Relaxed structures from a DFT study of Re on Zn's site in ZnTe (F-43m)

They can include metastable forms and reference structures, such as a clean host or a free molecule. Learned potentials proposed many of the starting structures, and made any amorphous part.

A periodic cell (ReTe27Zn26, charge -2, atomic moments summing to 0.7 μB), relaxed in r2SCAN+rVV10:
54
Lattice="9.1221 0 -9.1221 0 9.1221 -9.1221 9.1221 9.1221 0" pbc="T T T"
Te 16.894 16.825 -16.878
Te 10.787 10.632 -16.718
Te 13.758 13.784 -16.701
Zn 9.174 12.08 -15.224
Zn 15.237 18.055 -15.225
Zn 12.259 15.279 -15.121
Te 10.656 7.563 -13.686
Te 7.609 10.581 -13.726
Te 13.71 10.638 -13.715
Te 10.678 13.631 -13.737
Te 16.689 13.776 -13.746
Te 13.609 16.861 -13.597
Zn 9.116 9.102 -12.17
Zn 6.069 12.089 -12.182
Zn 12.187 12.156 -12.184
Zn 9.143 15.088 -12.15
Zn 15.127 15.277 -12.239
Te 16.736 10.602 -10.784
Te 10.726 16.552 -10.767
Te 13.693 7.565 -10.656
Te 4.531 10.585 -10.69
Te 10.661 10.608 -10.658
Te 7.574 13.6 -10.656
Te 13.732 13.63 -10.665
Te 10.648 4.494 -10.645
Te 7.597 7.569 -10.64
Zn 15.237 12.065 -9.18
Zn 12.118 15.107 -9.163
Zn 9.145 6.057 -9.13
Zn 6.034 9.107 -9.131
Zn 12.179 9.1 -9.111
Zn 9.118 12.126 -9.124
Zn 3.199 12.2 -9.065
Zn 6.19 15.261 -9.111
Te 7.631 4.476 -7.634
Te 4.543 7.518 -7.627
Te 10.649 7.573 -7.587
Te 7.59 10.592 -7.596
Te 13.73 10.579 -7.604
Te 10.648 13.6 -7.582
Zn 9.114 15.245 -6.168
Zn 6.112 6.038 -6.129
Zn 3.078 9.079 -6.064
Zn 12.183 12.094 -6.073
Zn 6.101 12.185 -6.104
Zn 9.133 9.111 -6.031
Te 4.578 4.528 -4.581
Te 7.614 7.514 -4.564
Te 10.678 10.603 -4.534
Zn 9.059 12.204 -3.183
Zn 6.066 9.082 -3.087
Zn 3.037 6.034 -3.029
Zn 1.852 1.068 -1.853
Re 0.226 0.121 -0.212

A periodic cell (ReTe27Zn26, charge -3, atomic moments summing to 1.5 μB), relaxed in r2SCAN+rVV10:
54
Lattice="9.1221 0 -9.1221 0 9.1221 -9.1221 9.1221 9.1221 0" pbc="T T T"
Te 16.918 16.833 -16.914
Te 10.702 10.614 -16.763
Te 13.74 13.765 -16.704
Zn 15.261 18.038 -15.252
Zn 9.191 12.069 -15.237
Zn 12.263 15.269 -15.115
Te 10.652 7.571 -13.694
Te 7.598 10.6 -13.722
Te 13.71 10.627 -13.714
Te 10.673 13.628 -13.748
Te 16.692 13.774 -13.742
Te 13.619 16.869 -13.612
Zn 18.157 12.19 -12.265
Zn 9.113 9.108 -12.181
Zn 6.068 12.094 -12.161
Zn 12.195 12.167 -12.194
Zn 15.119 15.273 -12.248
Zn 9.153 15.085 -12.142
Te 10.795 16.472 -10.8
Te 10.649 4.503 -10.65
Te 4.526 10.589 -10.686
Te 10.66 10.617 -10.659
Te 16.766 10.615 -10.706
Te 13.748 13.624 -10.667
Te 7.598 7.568 -10.645
Te 13.697 7.575 -10.649
Te 7.569 13.613 -10.648
Zn 15.243 12.068 -9.186
Zn 12.141 15.083 -9.156
Zn 9.141 6.048 -9.129
Zn 6.031 9.108 -9.139
Zn 12.183 9.108 -9.107
Zn 9.121 12.143 -9.122
Zn 6.185 15.261 -9.078
Zn 3.146 12.17 -9.045
Te 7.619 4.492 -7.619
Te 4.536 7.532 -7.627
Te 10.648 7.572 -7.587
Te 7.591 10.595 -7.598
Te 13.725 10.598 -7.595
Te 10.646 13.614 -7.574
Zn 9.083 15.26 -6.181
Zn 6.115 6.071 -6.115
Zn 3.036 9.129 -6.106
Zn 12.17 12.103 -6.071
Zn 6.094 12.187 -6.095
Zn 9.134 9.112 -6.029
Te 4.579 4.537 -4.576
Te 7.621 7.533 -4.538
Te 10.665 10.616 -4.537
Zn 3.036 6.055 -3.028
Zn 6.106 9.132 -3.036
Zn 1.87 0.986 -1.889
Re 0.262 0.029 -0.264

A periodic cell (ReTe27Zn26, charge -3), relaxed in r2SCAN+rVV10:
54
Lattice="9.1221 0 -9.1221 0 9.1221 -9.1221 9.1221 9.1221 0" pbc="T T T"
Zn 15.344 15.298 -18.186
Te 16.959 16.91 -16.952
Te 10.853 10.59 -16.679
Te 13.756 13.791 -16.702
Zn 18.175 15.284 -15.33
Zn 9.203 12.042 -15.237
Zn 15.214 12.194 -15.22
Zn 15.257 17.995 -15.247
Zn 12.258 15.272 -15.115
Te 10.642 7.533 -13.683
Te 7.611 10.568 -13.739
Te 13.702 10.639 -13.721
Te 10.671 13.632 -13.74
Te 16.691 13.778 -13.742
Te 13.595 16.861 -13.581
Zn 9.121 9.098 -12.175
Zn 6.097 12.089 -12.186
Zn 12.191 12.167 -12.189
Zn 15.12 15.268 -12.238
Zn 9.166 15.11 -12.128
Te 16.729 10.516 -10.815
Te 13.689 7.545 -10.655
Te 4.552 10.586 -10.701
Te 10.658 10.613 -10.656
Te 7.566 13.617 -10.655
Te 13.73 13.633 -10.652
Te 10.636 16.636 -10.708
Te 10.637 4.472 -10.641
Te 7.599 7.567 -10.634
Zn 15.261 12.019 -9.224
Zn 12.071 15.141 -9.204
Zn 9.147 6.043 -9.128
Zn 6.031 9.109 -9.123
Zn 12.187 9.098 -9.116
Zn 3.2 12.175 -9.056
Zn 9.119 12.151 -9.124
Te 7.636 4.444 -7.642
Te 4.541 7.502 -7.631
Te 10.645 7.574 -7.587
Te 7.592 10.6 -7.595
Te 13.743 10.571 -7.606
Te 10.646 13.621 -7.573
Zn 6.12 6.021 -6.137
Zn 12.182 12.091 -6.097
Zn 3.092 9.036 -6.025
Zn 9.128 9.114 -6.022
Te 4.576 4.52 -4.582
Te 7.609 7.506 -4.565
Te 10.688 10.605 -4.543
Zn 9.03 12.161 -3.171
Zn 6.032 9.069 -3.108
Zn 3.021 6.017 -3.015
Zn 1.854 1.136 -1.838
Re 0.234 0.262 -0.167

A periodic cell (ReTe64Zn63, charge +3, atomic moments summing to 1.7 μB), relaxed in r2SCAN+rVV10:
128
Lattice="-12.1628 0 12.1628 0 12.1628 12.1628 -12.1628 12.1628 0" pbc="T T T"
Zn -6.084 6.09 0.025
Zn -3.112 3.118 0.092
Zn -9.053 9.06 0.086
Zn -3.113 0.095 3.112
Zn -6.101 3.065 3.057
Zn -0.094 3.121 3.115
Zn -9.105 6.068 3.059
Zn -3.061 6.105 3.059
Zn -12.078 9.061 3.109
Zn -6.064 9.11 3.061
Zn -9.055 12.088 3.107
Te -4.56 4.56 4.561
Te -7.601 7.602 4.562
Te -10.644 10.65 4.583
Te -13.674 13.676 4.587
Zn -6.081 0.029 6.081
Zn -9.106 3.065 6.062
Zn -3.057 3.064 6.101
Zn -12.138 6.09 6.078
Zn -6.082 6.086 6.081
Zn -0.025 6.091 6.085
Zn -15.197 9.133 6.098
Zn -9.102 9.11 6.099
Zn -3.062 9.109 6.062
Zn -6.082 12.148 6.081
Zn -12.157 12.165 6.126
Zn -9.128 15.204 6.099
Te -7.602 4.56 7.603
Te -10.645 7.607 7.605
Te -4.561 7.601 7.602
Te -13.684 10.643 7.608
Te -7.605 10.648 7.604
Te -16.72 13.68 7.605
Te -10.639 13.688 7.611
Te -13.679 16.721 7.606
Zn -9.051 0.095 9.05
Zn -12.073 3.117 9.05
Zn -6.062 3.064 9.105
Zn -15.198 6.102 9.127
Zn -9.104 6.104 9.102
Zn -3.058 6.068 9.105
Zn -18.228 9.133 9.129
Zn -12.157 9.135 9.128
Zn -6.101 9.109 9.1
Zn -0.085 9.061 9.055
Zn -3.109 12.085 9.055
Zn -15.195 12.171 9.13
Zn -9.129 12.162 9.129
Zn -12.167 15.201 9.131
Zn -6.099 15.205 9.129
Zn -9.129 18.232 9.13
Te -10.651 4.588 10.649
Te -13.686 7.613 10.639
Te -7.605 7.606 10.645
Te -16.717 10.643 10.642
Te -10.644 10.646 10.644
Te -4.585 10.649 10.645
Te -13.681 13.683 10.645
Te -7.61 13.688 10.64
Te -16.719 16.721 10.647
Te -10.641 16.719 10.643
Te -13.677 19.743 10.649
Te -19.738 13.676 10.651
Zn -9.049 3.12 12.068
Zn -6.079 6.09 12.137
Zn -3.11 9.061 12.077
Zn -12.163 6.137 12.162
Zn -15.197 9.135 12.168
Zn -9.129 9.135 12.157
Zn -18.2 12.165 12.168
Zn -12.163 12.168 12.163
Zn -6.127 12.165 12.158
Zn -15.195 15.201 12.158
Zn -9.131 15.201 12.167
Zn -12.162 18.209 12.164
Re -12.161 24.288 12.165
Te -22.869 13.639 13.616
Te -13.675 4.589 13.675
Te -16.72 7.607 13.68
Te -10.639 7.613 13.686
Te -13.681 10.646 13.681
Te -7.608 10.643 13.684
Te -19.742 10.651 13.681
Te -16.715 13.688 13.686
Te -10.644 13.682 13.681
Te -4.587 13.677 13.675
Te -19.763 16.727 13.689
Te -13.683 16.719 13.684
Te -7.606 16.721 13.68
Te -10.646 19.744 13.679
Te -16.723 19.767 13.691
Te -13.66 22.843 13.657
Zn -9.128 6.103 15.198
Zn -12.168 9.135 15.197
Zn -6.098 9.133 15.197
Zn -15.197 12.162 15.197
Zn -9.13 12.171 15.195
Zn -18.227 15.204 15.197
Zn -12.159 15.201 15.195
Zn -15.196 18.233 15.196
Te -13.68 7.606 16.721
Te -16.721 10.648 16.721
Te -10.641 10.643 16.718
Te -19.766 13.698 16.722
Te -13.686 13.687 16.716
Te -7.605 13.68 16.721
Te -22.798 16.727 16.726
Te -16.724 16.729 16.724
Te -10.646 16.721 16.72
Te -19.764 19.767 16.724
Te -13.691 19.767 16.723
Te -16.724 22.801 16.725
Zn -9.128 9.133 18.227
Zn -12.169 12.164 18.2
Zn -15.197 15.205 18.227
Zn -18.244 18.254 18.244
Te -13.681 10.648 19.743
Te -10.652 13.676 19.739
Te -16.721 13.698 19.767
Te -19.763 16.729 19.764
Te -13.69 16.726 19.764
Te -22.796 19.767 19.766
Te -16.724 19.767 19.764
Te -19.763 22.801 19.764
Te -16.724 16.726 22.799
Te -19.765 19.767 22.797
Te -22.829 22.844 22.832
Te -13.617 13.631 22.875

A periodic cell (ReTe64Zn63, charge +1), relaxed in r2SCAN+rVV10:
128
Lattice="-12.1628 0 12.1628 0 12.1628 12.1628 -12.1628 12.1628 0" pbc="T T T"
Zn -3.058 3.06 0.035
Zn -6.078 6.081 0.008
Zn -9.1 9.104 0.032
Zn -6.089 3.052 3.049
Zn -9.115 6.078 3.048
Zn -3.05 6.09 3.049
Zn -6.076 9.116 3.049
Zn -3.06 0.035 3.059
Zn -0.035 3.06 3.056
Zn -12.132 9.102 3.063
Zn -9.106 12.133 3.057
Te -4.562 4.561 4.562
Te -7.601 7.6 4.562
Te -10.643 10.643 4.572
Te -13.682 13.681 4.572
Zn -6.081 0.012 6.08
Zn -9.115 3.052 6.075
Zn -3.049 3.051 6.087
Zn -12.156 6.08 6.086
Zn -6.082 6.084 6.081
Zn -0.008 6.081 6.077
Zn -15.2 9.127 6.09
Zn -9.114 9.116 6.087
Zn -3.05 9.117 6.076
Zn -12.162 12.166 6.101
Zn -6.083 12.16 6.081
Zn -9.125 15.203 6.09
Te -7.601 4.561 7.601
Te -10.644 7.603 7.603
Te -4.562 7.6 7.601
Te -13.684 10.641 7.605
Te -7.604 10.643 7.603
Te -16.723 13.681 7.603
Te -10.641 13.684 7.607
Te -13.681 16.722 7.603
Zn -9.101 0.035 9.101
Zn -12.132 3.056 9.109
Zn -6.076 3.052 9.114
Zn -15.201 6.091 9.124
Zn -9.115 6.089 9.113
Zn -3.048 6.078 9.114
Zn -18.235 9.127 9.125
Zn -12.162 9.127 9.124
Zn -6.088 9.116 9.113
Zn -0.031 9.103 9.1
Zn -3.058 12.133 9.105
Zn -15.201 12.166 9.124
Zn -9.125 12.162 9.125
Zn -12.165 15.203 9.125
Zn -6.09 15.202 9.124
Zn -9.126 18.237 9.125
Te -10.644 4.571 10.643
Te -13.684 7.605 10.641
Te -7.604 7.602 10.644
Te -16.72 10.642 10.642
Te -10.643 10.642 10.643
Te -4.573 10.643 10.643
Te -19.754 13.681 10.644
Te -13.683 13.682 10.643
Te -7.606 13.684 10.641
Te -16.722 16.722 10.644
Te -10.642 16.72 10.642
Te -13.681 19.754 10.643
Zn -9.11 3.057 12.129
Zn -3.064 9.102 12.13
Zn -12.163 6.104 12.162
Zn -6.087 6.08 12.154
Zn -15.201 9.127 12.164
Zn -9.125 9.127 12.161
Zn -18.224 12.166 12.164
Zn -12.163 12.166 12.162
Zn -6.102 12.166 12.162
Zn -15.201 15.204 12.161
Zn -9.125 15.203 12.165
Zn -12.162 18.229 12.162
Re -12.163 24.299 12.164
Te -13.682 4.572 13.682
Te -16.722 7.603 13.682
Te -10.641 7.605 13.684
Te -19.754 10.642 13.682
Te -13.682 10.642 13.682
Te -7.605 10.641 13.684
Te -22.84 13.649 13.65
Te -16.719 13.684 13.685
Te -10.643 13.682 13.683
Te -4.573 13.681 13.682
Te -19.773 16.713 13.688
Te -13.683 16.72 13.684
Te -7.603 16.722 13.682
Te -16.722 19.765 13.687
Te -10.643 19.755 13.682
Te -13.662 22.823 13.66
Zn -9.125 6.092 15.2
Zn -12.165 9.127 15.201
Zn -6.091 9.127 15.2
Zn -15.201 12.163 15.2
Zn -9.125 12.166 15.201
Zn -18.236 15.203 15.201
Zn -12.161 15.204 15.2
Zn -15.2 18.237 15.2
Te -13.682 7.603 16.722
Te -16.723 10.643 16.723
Te -10.642 10.642 16.72
Te -19.773 13.69 16.715
Te -13.684 13.684 16.72
Te -7.603 13.681 16.723
Te -22.8 16.714 16.715
Te -16.725 16.725 16.725
Te -10.644 16.722 16.723
Te -19.764 19.764 16.724
Te -13.687 19.765 16.722
Te -16.72 22.801 16.72
Zn -9.126 9.127 18.234
Zn -12.164 12.167 18.225
Zn -15.202 15.203 18.235
Zn -18.244 18.249 18.244
Te -13.682 10.643 19.754
Te -16.716 13.689 19.772
Te -10.643 13.682 19.754
Te -19.763 16.725 19.763
Te -13.689 16.712 19.774
Te -22.801 19.766 19.767
Te -16.724 19.764 19.764
Te -19.768 22.801 19.768
Te -13.65 13.647 22.842
Te -16.715 16.714 22.8
Te -19.767 19.766 22.801
Te -22.828 22.827 22.827

A periodic cell (ReTe64Zn63, charge -1, atomic moments summing to 1.4 μB), relaxed in r2SCAN+rVV10:
128
Lattice="-12.1628 0 12.1628 0 12.1628 12.1628 -12.1628 12.1628 0" pbc="T T T"
Te -10.644 10.634 4.548
Te -13.675 13.674 4.538
Te -4.559 4.554 4.56
Te -7.602 7.596 4.561
Zn -6.082 6.076 6.081
Zn -9.13 9.13 6.072
Zn -12.159 12.161 6.058
Zn -15.193 15.183 6.062
Te -7.604 4.553 7.604
Te -10.642 7.598 7.6
Te -4.561 7.596 7.602
Te -13.682 10.642 7.597
Te -7.598 10.639 7.599
Te -16.726 13.678 7.6
Te -10.642 13.678 7.597
Te -13.685 16.714 7.594
Zn -9.129 6.075 9.128
Zn -12.167 9.12 9.117
Zn -6.071 9.131 9.13
Zn -15.207 12.158 9.12
Zn -9.117 12.166 9.117
Zn -18.267 15.181 9.134
Zn -12.158 15.204 9.117
Zn -15.206 18.233 9.122
Zn -12.15 21.279 9.141
Te -10.643 4.559 10.644
Te -13.683 7.599 10.643
Te -7.599 7.599 10.642
Te -16.729 10.642 10.644
Te -10.641 10.639 10.642
Te -4.543 10.634 10.644
Te -13.683 13.681 10.642
Te -7.596 13.678 10.643
Te -16.734 16.712 10.641
Te -10.641 16.721 10.642
Te -13.69 19.744 10.636
Te -19.792 13.67 10.651
Zn -9.148 21.282 12.147
Re -12.165 0.071 12.165
Zn -12.163 6.073 12.163
Zn -15.209 9.12 12.159
Zn -9.118 9.12 12.166
Zn -18.271 12.16 12.168
Zn -12.163 12.162 12.163
Zn -6.056 12.16 12.158
Zn -21.298 15.209 12.189
Zn -15.209 15.204 12.168
Zn -9.117 15.204 12.157
Zn -18.241 18.247 12.171
Zn -12.163 18.253 12.163
Zn -15.18 21.281 12.179
Te -13.595 22.79 13.604
Te -13.682 4.559 13.683
Te -16.727 7.599 13.684
Te -10.642 7.599 13.684
Te -19.784 10.634 13.682
Te -13.684 10.639 13.685
Te -7.596 10.642 13.682
Te -22.793 13.686 13.7
Te -16.73 13.678 13.684
Te -10.642 13.681 13.684
Te -4.533 13.67 13.677
Te -19.758 16.73 13.687
Te -13.685 16.721 13.685
Te -7.591 16.712 13.685
Te -10.635 19.744 13.69
Te -16.726 19.761 13.688
Zn -15.136 24.274 15.142
Zn -15.198 6.075 15.197
Zn -18.256 9.131 15.194
Zn -12.159 9.12 15.208
Zn -21.291 12.179 15.202
Zn -15.209 12.166 15.208
Zn -9.119 12.158 15.206
Zn -24.301 15.212 15.195
Zn -18.248 15.205 15.209
Zn -12.169 15.204 15.208
Zn -6.06 15.181 15.191
Zn -21.28 18.245 15.208
Zn -15.208 18.245 15.207
Zn -9.121 18.232 15.203
Zn -18.238 21.285 15.207
Zn -12.175 21.278 15.186
Te -13.683 7.598 16.726
Te -16.728 10.639 16.726
Te -10.643 10.642 16.729
Te -19.758 13.687 16.731
Te -13.684 13.678 16.729
Te -7.599 13.678 16.726
Te -22.8 16.731 16.733
Te -16.725 16.723 16.725
Te -10.641 16.714 16.733
Te -19.761 19.767 16.727
Te -13.688 19.76 16.727
Te -16.708 22.814 16.709
Zn -18.245 12.176 18.244
Zn -21.279 15.205 18.241
Zn -15.21 15.205 18.246
Zn -24.318 18.247 18.248
Zn -18.244 18.247 18.244
Zn -12.171 18.247 18.239
Zn -15.208 21.284 18.238
Zn -18.245 24.308 18.244
Zn -15.197 9.13 18.253
Zn -12.168 12.16 18.267
Zn -9.134 15.182 18.263
Zn -21.281 21.285 18.25
Te -13.682 10.633 19.778
Te -16.73 13.686 19.758
Te -10.65 13.672 19.788
Te -19.763 16.723 19.764
Te -13.689 16.732 19.755
Te -22.8 19.761 19.762
Te -16.726 19.767 19.763
Te -19.781 22.815 19.782
Zn -15.199 12.179 21.287
Zn -18.241 15.205 21.279
Zn -12.187 15.213 21.292
Zn -21.281 18.245 21.281
Zn -15.209 18.245 21.28
Zn -18.252 21.285 21.281
Zn -21.353 24.274 21.349
Te -13.695 13.689 22.787
Te -16.73 16.729 22.801
Te -19.763 19.761 22.801
Te -22.895 22.793 22.888
Zn -15.191 15.209 24.301
Zn -18.249 18.247 24.317

A periodic cell (ReTe64Zn63, charge -2, atomic moments summing to 2.4 μB), relaxed in r2SCAN+rVV10:
128
Lattice="-12.1628 0 12.1628 0 12.1628 12.1628 -12.1628 12.1628 0" pbc="T T T"
Te -4.562 4.553 4.561
Te -7.604 7.598 4.56
Te -10.647 10.643 4.553
Te -13.691 13.675 4.551
Zn -6.087 6.078 6.082
Zn -9.131 9.13 6.073
Zn -12.171 12.164 6.067
Zn -15.214 15.18 6.086
Te -7.605 4.562 7.603
Te -10.641 7.602 7.602
Te -4.563 7.598 7.601
Te -13.692 10.644 7.599
Te -7.598 10.644 7.597
Te -16.747 13.671 7.596
Te -10.644 13.682 7.596
Te -13.69 16.717 7.596
Zn -9.143 6.061 9.14
Zn -12.174 9.122 9.117
Zn -6.075 9.13 9.128
Zn -15.232 12.165 9.123
Zn -9.121 12.167 9.119
Zn -18.278 15.18 9.136
Zn -12.164 15.208 9.121
Zn -15.226 18.221 9.131
Zn -12.185 21.174 9.113
Zn -10.249 0.928 10.231
Te -10.646 4.529 10.646
Te -13.684 7.598 10.647
Te -7.604 7.602 10.639
Te -16.752 10.636 10.633
Te -10.644 10.64 10.643
Te -4.555 10.643 10.645
Te -19.803 13.683 10.633
Te -13.691 13.682 10.642
Te -7.598 13.682 10.643
Te -16.744 16.707 10.644
Te -10.644 16.725 10.642
Te -13.731 19.725 10.658
Re -11.889 0.038 11.886
Zn -15.22 9.131 12.149
Zn -18.303 12.163 12.142
Zn -12.159 6.054 12.156
Zn -6.044 6.124 12.167
Zn -9.12 9.123 12.171
Zn -12.17 12.168 12.167
Zn -6.069 12.164 12.169
Zn -21.202 15.24 12.239
Zn -15.22 15.2 12.172
Zn -9.123 15.208 12.162
Zn -12.173 18.248 12.166
Zn -9.119 21.177 12.178
Zn -15.134 21.362 12.202
Te -13.554 22.943 13.551
Te -13.679 4.525 13.678
Te -16.722 7.593 13.684
Te -10.649 7.599 13.683
Te -19.792 10.615 13.672
Te -13.689 10.639 13.687
Te -7.602 10.644 13.691
Te -22.761 13.695 13.678
Te -16.747 13.668 13.678
Te -10.643 13.682 13.689
Te -4.552 13.675 13.69
Te -13.693 16.716 13.691
Te -7.596 16.717 13.688
Te -19.718 16.806 13.724
Te -10.662 19.727 13.726
Te -16.692 19.805 13.677
Zn -12.205 21.363 15.13
Zn -15.192 6.061 15.189
Zn -9.118 6.117 15.235
Zn -18.256 9.129 15.188
Zn -12.153 9.13 15.217
Zn -21.29 12.171 15.192
Zn -15.212 12.175 15.207
Zn -9.126 12.165 15.23
Zn -24.291 15.158 15.189
Zn -18.241 15.216 15.203
Zn -12.174 15.201 15.216
Zn -6.089 15.18 15.212
Zn -9.133 18.225 15.218
Zn -15.209 18.262 15.204
Zn -18.237 21.284 15.216
Zn -15.153 24.273 15.151
Te -13.686 7.592 16.72
Te -16.726 10.635 16.724
Te -10.638 10.636 16.748
Te -19.76 13.683 16.719
Te -13.682 13.67 16.742
Te -7.599 13.672 16.747
Te -22.801 16.713 16.711
Te -16.723 16.731 16.722
Te -10.647 16.713 16.738
Te -19.767 19.795 16.748
Te -13.682 19.805 16.687
Te -16.713 22.814 16.71
Zn -18.24 12.177 18.237
Zn -21.279 15.208 18.237
Zn -15.205 15.216 18.239
Zn -24.315 18.226 18.226
Zn -18.245 18.261 18.241
Zn -12.172 18.289 18.202
Zn -15.22 21.285 18.233
Zn -15.193 9.129 18.253
Zn -12.151 12.163 18.294
Zn -9.139 15.185 18.272
Zn -21.202 21.365 18.328
Zn -18.297 24.234 18.294
Te -13.725 16.807 19.716
Te -22.789 19.728 19.716
Te -13.676 10.615 19.789
Te -16.721 13.684 19.759
Te -10.641 13.685 19.789
Te -19.761 16.72 19.759
Te -16.751 19.795 19.764
Te -19.886 22.96 19.883
Zn -12.242 15.242 21.2
Zn -18.332 21.364 21.197
Zn -15.196 12.171 21.287
Zn -18.239 15.209 21.277
Zn -21.282 18.255 21.278
Zn -15.238 18.28 21.277
Te -22.697 22.529 22.689
Te -13.683 13.696 22.759
Te -16.714 16.715 22.8
Te -19.72 19.729 22.786
Zn -15.193 15.159 24.289
Zn -18.231 18.228 24.311

A periodic cell (ReTe64Zn63, atomic moments summing to 0.7 μB), relaxed in r2SCAN+rVV10:
128
Lattice="-12.1628 0 12.1628 0 12.1628 12.1628 -12.1628 12.1628 0" pbc="T T T"
Zn -3.023 0.001 3.023
Zn -6.08 3.042 3.039
Zn -9.124 6.087 3.039
Zn -3.036 6.065 3.033
Zn -12.161 9.146 3.027
Zn -6.077 9.117 3.04
Zn -9.055 12.134 3.11
Zn -12.154 15.193 3.05
Te -4.563 4.557 4.563
Te -7.602 7.601 4.561
Te -10.636 10.639 4.57
Te -13.679 13.678 4.564
Zn -6.081 0.002 6.081
Zn -9.124 3.043 6.082
Zn -3.04 3.042 6.08
Zn -12.167 6.088 6.077
Zn -6.083 6.082 6.081
Zn -15.201 9.127 6.084
Zn -9.122 9.116 6.087
Zn -3.044 9.113 6.07
Zn -12.157 12.166 6.086
Zn -6.08 12.156 6.083
Zn -9.12 15.209 6.089
Te -7.601 4.557 7.601
Te -10.643 7.594 7.607
Te -4.562 7.601 7.601
Te -13.68 10.644 7.604
Te -7.601 10.64 7.6
Te -16.723 13.682 7.603
Te -10.639 13.683 7.603
Te -13.682 16.722 7.601
Zn -9.139 0 9.137
Zn -6.084 3.042 9.123
Zn -15.204 6.087 9.121
Zn -9.132 6.064 9.128
Zn -3.041 6.085 9.122
Zn -18.241 9.127 9.124
Zn -12.164 9.123 9.123
Zn -6.092 9.114 9.12
Zn -3.105 12.131 9.056
Zn -15.203 12.164 9.124
Zn -9.121 12.164 9.121
Zn -12.161 15.206 9.122
Zn -6.088 15.208 9.12
Zn -9.124 18.249 9.125
Te -13.681 7.598 10.646
Te -7.61 7.591 10.643
Te -16.724 10.644 10.647
Te -10.642 10.642 10.642
Te -4.574 10.635 10.633
Te -19.761 13.677 10.645
Te -13.683 13.683 10.643
Te -7.603 13.683 10.639
Te -16.724 16.722 10.644
Te -10.644 16.723 10.644
Te -13.683 19.767 10.64
Te -10.652 4.533 10.651
Re -12.156 0.128 12.169
Zn -18.247 6.087 12.16
Zn -12.164 6.074 12.165
Zn -6.074 6.091 12.166
Zn -21.297 9.147 12.161
Zn -15.204 9.123 12.163
Zn -9.123 9.122 12.163
Zn -3.024 9.149 12.157
Zn -18.241 12.167 12.17
Zn -12.163 12.165 12.163
Zn -6.085 12.165 12.157
Zn -21.277 15.192 12.171
Zn -15.203 15.206 12.165
Zn -9.123 15.205 12.16
Zn -3.046 15.187 12.154
Zn -12.163 18.254 12.162
Te -13.615 22.866 13.617
Te -13.676 4.533 13.677
Te -16.719 7.594 13.683
Te -10.645 7.598 13.682
Te -19.758 10.639 13.688
Te -13.684 10.642 13.684
Te -7.604 10.643 13.681
Te -22.743 13.626 13.747
Te -16.722 13.683 13.687
Te -10.643 13.683 13.683
Te -4.565 13.676 13.68
Te -19.763 16.723 13.685
Te -13.681 16.724 13.681
Te -7.603 16.722 13.682
Te -16.711 19.779 13.682
Te -10.641 19.77 13.682
Zn -9.121 6.088 15.205
Zn -12.163 9.123 15.203
Zn -6.082 9.128 15.2
Zn -15.205 12.165 15.205
Zn -9.124 12.164 15.203
Zn -18.237 15.209 15.205
Zn -12.165 15.206 15.203
Zn -15.2 18.251 15.199
Te -13.683 7.591 16.716
Te -16.727 10.639 16.724
Te -10.646 10.643 16.723
Te -13.687 13.683 16.722
Te -7.603 13.682 16.723
Te -22.802 16.722 16.725
Te -16.721 16.731 16.721
Te -10.644 16.723 16.723
Te -19.761 19.765 16.725
Te -13.685 19.776 16.714
Te -16.714 22.806 16.715
Te -19.738 13.698 16.751
Zn -12.16 6.089 18.249
Zn -9.123 9.127 18.24
Zn -12.17 12.165 18.241
Zn -15.206 15.209 18.237
Zn -18.243 18.25 18.244
Te -13.691 10.632 19.75
Te -16.745 13.697 19.742
Te -10.644 13.676 19.757
Te -19.766 16.73 19.767
Te -13.688 16.72 19.766
Te -22.803 19.775 19.774
Te -16.725 19.765 19.763
Te -19.772 22.805 19.772
Zn -12.163 9.147 21.294
Zn -12.171 15.187 21.276
Te -13.738 13.622 22.747
Te -16.722 16.719 22.801
Te -19.772 19.774 22.803
Te -22.871 22.866 22.87
